Relaxed structures: HfTe2

One point defect at a time was put into a sheet of HfTe2: Te vacancy; Hf vacancy; Te-on-Hf antisite. The perfect cell has 36 atoms. Its lattice was held, and the atoms relaxed.

A neutral Te vacancy in a sheet of HfTe2, 36-atom cell, relaxed in PBEsol (VASP):
35
Lattice="0 13.4066 0 -11.6105 -6.7033 0 0 0 16.5841" pbc="T T F"
Te -7.555 -2.128 6.409
Te -4.055 4.576 6.409
Te 0 10.959 6.409
Te -9.66 1.09 6.542
Te -5.79 1.144 6.542
Te -7.772 4.469 6.542
Te -5.821 7.848 6.542
Te -1.951 7.793 6.542
Te -3.839 11.172 6.542
Te -9.732 -5.553 6.558
Te -1.878 1.15 6.558
Te 0 4.403 6.558
Hf -9.381 -3.182 8.076
Hf -2.23 3.522 8.076
Hf 0 13.067 8.076
Hf -3.818 0.03 8.311
Hf -7.656 0.061 8.348
Hf -9.664 3.248 8.348
Hf -5.9 3.394 8.348
Hf 0 6.643 8.311
Hf -7.792 6.733 8.311
Hf -3.954 6.765 8.348
Hf -1.946 9.951 8.348
Hf -5.71 10.097 8.348
Te -7.803 -4.406 10.048
Te -9.653 -1.203 10.048
Te -3.807 2.297 10.048
Te -1.958 5.5 10.048
Te -9.761 5.609 10.048
Te -1.85 12.313 10.048
Te -5.741 -1.08 10.121
Te -5.869 5.623 10.121
Te 0 8.864 10.121
Te -7.74 2.234 10.182
Te -3.87 8.938 10.182

A neutral Hf vacancy in a sheet of HfTe2, 36-atom cell, relaxed in PBEsol (VASP):
35
Lattice="0 13.4066 0 -11.6105 -6.7033 0 0 0 16.5841" pbc="T T F"
Te -9.689 -5.594 6.545
Te -7.743 -2.245 6.513
Te -3.879 -2.24 6.502
Te -9.683 1.125 6.513
Te -5.795 1.12 6.513
Te -1.921 1.109 6.545
Te -7.731 4.464 6.502
Te -3.868 4.458 6.513
Te 0 4.479 6.502
Te -5.815 7.824 6.513
Te -1.927 7.828 6.513
Te 0 11.188 6.545
Hf -9.711 -3.414 8.292
Hf -5.805 -3.352 8.292
Hf -7.74 0 8.292
Hf -3.798 0 8.292
Hf -1.899 3.289 8.292
Hf -9.711 3.414 8.292
Hf -5.805 3.352 8.292
Hf -7.812 6.703 8.292
Hf -3.87 6.703 8.292
Hf 0 6.703 8.292
Hf -1.899 10.117 8.292
Te -1.921 -1.109 10.039
Te 0 2.219 10.039
Te -9.689 5.594 10.039
Te -7.731 -4.464 10.083
Te -9.683 -1.125 10.071
Te -5.795 -1.12 10.071
Te -7.743 2.245 10.071
Te -3.879 2.24 10.083
Te -5.815 5.583 10.071
Te -1.927 5.579 10.071
Te -3.868 8.948 10.071
Te 0 8.927 10.083

A neutral Te-on-Hf antisite in a sheet of HfTe2, 36-atom cell, relaxed in PBEsol (VASP):
36
Lattice="0 13.4066 0 -11.6105 -6.7033 0 0 0 16.5841" pbc="T T F"
Te -9.579 -5.53 6.511
Te -7.713 -2.217 6.493
Te -3.874 -2.237 6.515
Te -9.674 1.085 6.493
Te -5.834 1.132 6.493
Te -2.032 1.173 6.511
Te -7.736 4.467 6.515
Te -3.897 4.486 6.493
Te 0 4.474 6.515
Te -5.777 7.836 6.493
Te -1.936 7.788 6.493
Te 0 11.061 6.511
Hf -5.805 -3.352 8.292
Hf -9.643 -3.295 8.292
Hf -7.74 0 8.292
Hf -3.935 0 8.292
Te 0 0 8.292
Hf -9.643 3.295 8.292
Hf -5.805 3.352 8.292
Hf -1.968 3.408 8.292
Hf -7.675 6.703 8.292
Hf -3.87 6.703 8.292
Hf 0 6.703 8.292
Hf -1.968 9.999 8.292
Te -7.736 -4.467 10.07
Te -2.032 -1.173 10.073
Te -9.674 -1.085 10.091
Te -5.834 -1.132 10.091
Te -7.713 2.217 10.091
Te -3.874 2.237 10.07
Te 0 2.346 10.073
Te -9.579 5.53 10.073
Te -5.777 5.571 10.091
Te -1.936 5.618 10.091
Te -3.897 8.921 10.091
Te 0 8.933 10.07
